Crystal record: W3MoS4Te4 (Pm)

The starting structure is that of WTe2 (Pmn2_1), with 1/2 of the Te replaced by S and 1/4 of the W replaced by Mo in one ordered arrangement.

Our DFT code relaxed the cell in r2SCAN+D3(BJ), with our DFT code's soft PAW datasets, plane waves to 500 eV, Gaussian smearing of 0.1 eV. That geometry also served for PBE (Quantum ESPRESSO). A copy was also relaxed with PBE+D3(BJ) (our DFT code).

Computing times, on virtual CPUs of a shared Intel Xeon (Granite Rapids) server
Method | k-points | One run
r2SCAN+D3(BJ) (our DFT code) | 5×9×2 | 2.8 min on 2 CPUs
r2SCAN+D3(BJ) (VASP) | 5×9×2 | not given
PBE+D3(BJ) (our DFT code) | 5×9×2 | 2.5 min on 1 CPU
PBE (Quantum ESPRESSO) | 5×9×2 | not given
r2SCAN (our DFT code) | 5×9×2 | 85 s on 1 CPU
One run is the wall time to compute the 12-atom cell from scratch, at fixed geometry with those k-points, plus any analysis of its bands, orbitals and charges, which differs between methods.

The density of states is a broadened average over interpolated bands, and can be 20% or more from the value at the Fermi level itself. The formation energy's elemental references include the S8 molecule.

Monoclinic, Pm (No. 6), with a = 6.105 Å, b = 3.292 Å, c = 13.402 Å, β = 90.0°
S 1a (0.270, 0, 0.5948), 1b (0.765, 1/2, 0.6362), 1a (0.929, 0, 0.3832), 1b (0.076, 1/2, 0.8500)
Mo 1a (0.973, 0, 0.9697)
Te 1b (0.719, 1/2, 0.0932), 1a (0.228, 0, 0.1353), 1a (0.580, 0, 0.8587), 1b (0.423, 1/2, 0.3847)
W 1b (0.037, 1/2, 0.5031), 1b (0.331, 1/2, 0.9850), 1a (0.669, 0, 0.5157)

Formation energy (eV/atom): r2SCAN+D3(BJ) gives −0.499, PBE+D3(BJ) gives −0.459
Volume per atom (Å³): r2SCAN+D3(BJ) gives 22.45, PBE+D3(BJ) gives 21.55
Density of states within 0.4 eV of E_F (states/eV per atom): r2SCAN+D3(BJ) gives 0.24, PBE+D3(BJ) gives 0.29, PBE gives 0.28

It has no band gap in r2SCAN+D3(BJ), and the states at the Fermi level are mainly W d and Te p.